Relaxed structures: SnS2

Hydrostatic pressure was applied to SnS2. The atoms and the lattice relaxed at each pressure.

SnS2 (P63mc), relaxed in r2SCAN+D3(BJ) (VASP):
{"group": "P6_3mc", "cell": {"a": 3.659, "c": 11.902}, "sites": [["S", "2a", 0, 0, 0.1228], ["S", "2b", "1/3", "2/3", 0.3772], ["Sn", "2b", "1/3", "2/3", 0]]}

SnS2 (P63mc), relaxed in LDA (GPAW):
{"group": "P6_3mc", "cell": {"a": 3.626, "c": 11.421}, "sites": [["S", "2a", 0, 0, 0.1284], ["S", "2b", "1/3", "2/3", 0.3717], ["Sn", "2b", "1/3", "2/3", 0.9999]]}

SnS2 (P63mc), at 2 GPa, relaxed in r2SCAN+D3(BJ) (VASP):
{"group": "P6_3mc", "cell": {"a": 3.632, "c": 11.408}, "sites": [["S", "2a", 0, 0, 0.1281], ["S", "2b", "1/3", "2/3", 0.3719], ["Sn", "2b", "1/3", "2/3", 0.9999]]}

SnS2 (P63mc), at 2 GPa, relaxed in rev-vdW-DF2 (VASP):
{"group": "P6_3mc", "cell": {"a": 3.658, "c": 11.285}, "sites": [["S", "2a", 0, 0, 0.1316], ["S", "2b", "1/3", "2/3", 0.3686], ["Sn", "2b", "1/3", "2/3", 0.9998]]}

SnS2 (P63mc), at 2 GPa, relaxed in r2SCAN+rVV10 (VASP):
{"group": "P6_3mc", "cell": {"a": 3.636, "c": 11.418}, "sites": [["S", "2a", 0, 0, 0.1283], ["S", "2b", "1/3", "2/3", 0.3718], ["Sn", "2b", "1/3", "2/3", 0.9999]]}

SnS2 (P63mc), at 4 GPa, relaxed in r2SCAN+D3(BJ) (VASP):
{"group": "P6_3mc", "cell": {"a": 3.609, "c": 11.123}, "sites": [["S", "2a", 0, 0, 0.1314], ["S", "2b", "1/3", "2/3", 0.3687], ["Sn", "2b", "1/3", "2/3", 0.9998]]}

SnS2 (P63mc), at 4 GPa, relaxed in rev-vdW-DF2 (VASP):
{"group": "P6_3mc", "cell": {"a": 3.633, "c": 11.005}, "sites": [["S", "2a", 0, 0, 0.135], ["S", "2b", "1/3", "2/3", 0.3653], ["Sn", "2b", "1/3", "2/3", 0.9997]]}

SnS2 (P63mc), at 4 GPa, relaxed in r2SCAN+rVV10 (VASP):
{"group": "P6_3mc", "cell": {"a": 3.613, "c": 11.144}, "sites": [["S", "2a", 0, 0, 0.1314], ["S", "2b", "1/3", "2/3", 0.3687], ["Sn", "2b", "1/3", "2/3", 0.9998]]}

SnS2 (P63mc), at 6 GPa, relaxed in r2SCAN+D3(BJ) (VASP):
{"group": "P6_3mc", "cell": {"a": 3.588, "c": 10.918}, "sites": [["S", "2a", 0, 0, 0.1339], ["S", "2b", "1/3", "2/3", 0.3663], ["Sn", "2b", "1/3", "2/3", 0.9998]]}

SnS2 (P63mc), at 6 GPa, relaxed in rev-vdW-DF2 (VASP):
{"group": "P6_3mc", "cell": {"a": 3.61, "c": 10.81}, "sites": [["S", "2a", 0, 0, 0.1375], ["S", "2b", "1/3", "2/3", 0.3629], ["Sn", "2b", "1/3", "2/3", 0.9996]]}

SnS2 (P63mc), at 6 GPa, relaxed in r2SCAN+rVV10 (VASP):
{"group": "P6_3mc", "cell": {"a": 3.592, "c": 10.942}, "sites": [["S", "2a", 0, 0, 0.1339], ["S", "2b", "1/3", "2/3", 0.3663], ["Sn", "2b", "1/3", "2/3", 0.9998]]}

SnS2 (P63mc), at 8 GPa, relaxed in r2SCAN+D3(BJ) (VASP):
{"group": "P6_3mc", "cell": {"a": 3.569, "c": 10.762}, "sites": [["S", "2a", 0, 0, 0.1358], ["S", "2b", "1/3", "2/3", 0.3645], ["Sn", "2b", "1/3", "2/3", 0.9997]]}

SnS2 (P63mc), at 8 GPa, relaxed in rev-vdW-DF2 (VASP):
{"group": "P6_3mc", "cell": {"a": 3.589, "c": 10.663}, "sites": [["S", "2a", 0, 0, 0.1394], ["S", "2b", "1/3", "2/3", 0.3611], ["Sn", "2b", "1/3", "2/3", 0.9995]]}

SnS2 (P63mc), at 8 GPa, relaxed in LDA (GPAW):
{"group": "P6_3mc", "cell": {"a": 3.541, "c": 10.445}, "sites": [["S", "2a", 0, 0, 0.141], ["S", "2b", "1/3", "2/3", 0.3596], ["Sn", "2b", "1/3", "2/3", 0.9995]]}

SnS2 (P63mc), at 8 GPa, relaxed in r2SCAN+rVV10 (VASP):
{"group": "P6_3mc", "cell": {"a": 3.573, "c": 10.777}, "sites": [["S", "2a", 0, 0, 0.1359], ["S", "2b", "1/3", "2/3", 0.3644], ["Sn", "2b", "1/3", "2/3", 0.9997]]}
